Relaxed structures: Ba2AgAuO4

Shear strain was applied to Ba2AgAuO4 between [100] and [001]. The strain is the decrease of the right angle between them, in hundredths of a radian. Indices refer to the conventional cell of the ordered crystal (C2/m). Only the atoms relaxed in the strained cells.

Ba2AgAuO4 (C2/m), relaxed in HSE06 (our DFT code):
{"group": "C2/m", "cell": {"a": 7.317, "b": 10.184, "c": 3.847, "beta": 90.18}, "sites": [["Ag", "2c", 0, 0, 0.5], ["Au", "2d", 0, 0.5, 0.5], ["Ba", "4e", 0.25, 0.25, 0], ["O", "4h", 0, 0.1962, 0.5], ["O", "4i", 0.2482, 0.5, 0.7271]]}

Ba2AgAuO4 (C2/m), relaxed in PBE0+SOC (our DFT code):
{"group": "C2/m", "cell": {"a": 7.307, "b": 10.191, "c": 3.846, "beta": 90.23}, "sites": [["Ag", "2c", 0, 0, 0.5], ["Au", "2d", 0, 0.5, 0.5], ["Ba", "4e", 0.25, 0.25, 0], ["O", "4h", 0, 0.1958, 0.5], ["O", "4i", 0.2481, 0.5, 0.7267]]}

Ba2AgAuO4 (C2/m), relaxed in rev-vdW-DF2 (CP2K):
{"group": "C2/m", "cell": {"a": 7.517, "b": 10.207, "c": 3.869, "beta": 90.08}, "sites": [["Ag", "2c", 0, 0, 0.5], ["Au", "2d", 0, 0.5, 0.5], ["Ba", "4e", 0.25, 0.25, 0], ["O", "4h", 0, 0.2011, 0.5], ["O", "4i", 0.2439, 0.5, 0.7245]]}

Ba2AgAuO4 (C2/m), +1.12% shear strain between [100] and [001], relaxed in HSE06 (our DFT code):
{"group": "C2/m", "cell": {"a": 7.317, "b": 10.183, "c": 3.847, "beta": 90.47}, "sites": [["Ag", "2c", 0, 0, 0.5], ["Au", "2d", 0, 0.5, 0.5], ["Ba", "4e", 0.25, 0.25, 0], ["O", "4h", 0, 0.1961, 0.5], ["O", "4i", 0.247, 0.5, 0.2729]]}

Ba2AgAuO4 (C2/m), +1.12% shear strain between [100] and [001], relaxed in PBEsol (our DFT code):
{"group": "C2/m", "cell": {"a": 7.296, "b": 10.072, "c": 3.808, "beta": 90.54}, "sites": [["Ag", "2c", 0, 0, 0.5], ["Au", "2d", 0, 0.5, 0.5], ["Ba", "4e", 0.25, 0.25, 0], ["O", "4h", 0, 0.1994, 0.5], ["O", "4i", 0.2446, 0.5, 0.2674]]}

Ba2AgAuO4 (C2/m), +1.12% shear strain between [100] and [001], relaxed in r2SCAN (our DFT code):
{"group": "C2/m", "cell": {"a": 7.365, "b": 10.168, "c": 3.838, "beta": 90.46}, "sites": [["Ag", "2c", 0, 0, 0.5], ["Au", "2d", 0, 0.5, 0.5], ["Ba", "4e", 0.25, 0.25, 0], ["O", "4h", 0, 0.1982, 0.5], ["O", "4i", 0.2452, 0.5, 0.2716]]}

Ba2AgAuO4 (C2/m), +1.12% shear strain between [100] and [001], relaxed in PBE0+SOC (our DFT code):
{"group": "C2/m", "cell": {"a": 7.307, "b": 10.191, "c": 3.846, "beta": 90.41}, "sites": [["Ag", "2c", 0, 0, 0.5], ["Au", "2d", 0, 0.5, 0.5], ["Ba", "4e", 0.25, 0.25, 0], ["O", "4h", 0, 0.1958, 0.5], ["O", "4i", 0.2468, 0.5, 0.2733]]}

Ba2AgAuO4 (C2/m), +2.25% shear strain between [100] and [001], relaxed in HSE06 (our DFT code):
{"group": "C2/m", "cell": {"a": 7.317, "b": 10.183, "c": 3.847, "beta": 91.12}, "sites": [["Ag", "2c", 0, 0, 0.5], ["Au", "2d", 0, 0.5, 0.5], ["Ba", "4e", 0.25, 0.25, 0], ["O", "4h", 0, 0.1961, 0.5], ["O", "4i", 0.2457, 0.5, 0.2729]]}

Ba2AgAuO4 (C2/m), +2.25% shear strain between [100] and [001], relaxed in PBEsol (our DFT code):
{"group": "C2/m", "cell": {"a": 7.297, "b": 10.072, "c": 3.808, "beta": 91.19}, "sites": [["Ag", "2c", 0, 0, 0.5], ["Au", "2d", 0, 0.5, 0.5], ["Ba", "4e", 0.25, 0.25, 0], ["O", "4h", 0, 0.1993, 0.5], ["O", "4i", 0.2433, 0.5, 0.2674]]}

Ba2AgAuO4 (C2/m), +2.25% shear strain between [100] and [001], relaxed in r2SCAN (our DFT code):
{"group": "C2/m", "cell": {"a": 7.365, "b": 10.168, "c": 3.838, "beta": 91.11}, "sites": [["Ag", "2c", 0, 0, 0.5], ["Au", "2d", 0, 0.5, 0.5], ["Ba", "4e", 0.25, 0.25, 0], ["O", "4h", 0, 0.1982, 0.5], ["O", "4i", 0.2439, 0.5, 0.2716]]}

Ba2AgAuO4 (C2/m), +2.25% shear strain between [100] and [001], relaxed in PBE0+SOC (our DFT code):
{"group": "C2/m", "cell": {"a": 7.308, "b": 10.191, "c": 3.846, "beta": 91.06}, "sites": [["Ag", "2c", 0, 0, 0.5], ["Au", "2d", 0, 0.5, 0.5], ["Ba", "4e", 0.25, 0.25, 0], ["O", "4h", 0, 0.1957, 0.5], ["O", "4i", 0.2456, 0.5, 0.2733]]}

Ba2AgAuO4 (C2/m), +3.38% shear strain between [100] and [001], relaxed in HSE06 (our DFT code):
{"group": "C2/m", "cell": {"a": 7.318, "b": 10.183, "c": 3.847, "beta": 91.77}, "sites": [["Ag", "2c", 0, 0, 0.5], ["Au", "2d", 0, 0.5, 0.5], ["Ba", "4e", 0.25, 0.25, 0], ["O", "4h", 0, 0.196, 0.5], ["O", "4i", 0.2444, 0.5, 0.273]]}

Ba2AgAuO4 (C2/m), +3.38% shear strain between [100] and [001], relaxed in PBEsol (our DFT code):
{"group": "C2/m", "cell": {"a": 7.297, "b": 10.072, "c": 3.808, "beta": 91.83}, "sites": [["Ag", "2c", 0, 0, 0.5], ["Au", "2d", 0, 0.5, 0.5], ["Ba", "4e", 0.25, 0.25, 0], ["O", "4h", 0, 0.1993, 0.5], ["O", "4i", 0.2419, 0.5, 0.2674]]}

Ba2AgAuO4 (C2/m), +3.38% shear strain between [100] and [001], relaxed in r2SCAN (our DFT code):
{"group": "C2/m", "cell": {"a": 7.365, "b": 10.168, "c": 3.838, "beta": 91.75}, "sites": [["Ag", "2c", 0, 0, 0.5], ["Au", "2d", 0, 0.5, 0.5], ["Ba", "4e", 0.25, 0.25, 0], ["O", "4h", 0, 0.1981, 0.5], ["O", "4i", 0.2426, 0.5, 0.2717]]}

Ba2AgAuO4 (C2/m), +3.38% shear strain between [100] and [001], relaxed in PBE0+SOC (our DFT code):
{"group": "C2/m", "cell": {"a": 7.308, "b": 10.191, "c": 3.846, "beta": 91.7}, "sites": [["Ag", "2c", 0, 0, 0.5], ["Au", "2d", 0, 0.5, 0.5], ["Ba", "4e", 0.25, 0.25, 0], ["O", "4h", 0, 0.1957, 0.5], ["O", "4i", 0.2443, 0.5, 0.2734]]}

Ba2AgAuO4 (C2/m), +3.38% shear strain between [100] and [001], relaxed in rev-vdW-DF2 (CP2K):
{"group": "C2/m", "cell": {"a": 7.517, "b": 10.208, "c": 3.869, "beta": 91.86}, "sites": [["Ag", "2c", 0, 0, 0.5], ["Au", "2d", 0, 0.5, 0.5], ["Ba", "4e", 0.25, 0.25, 0], ["O", "4h", 0, 0.2009, 0.5], ["O", "4i", 0.2401, 0.5, 0.2754]]}
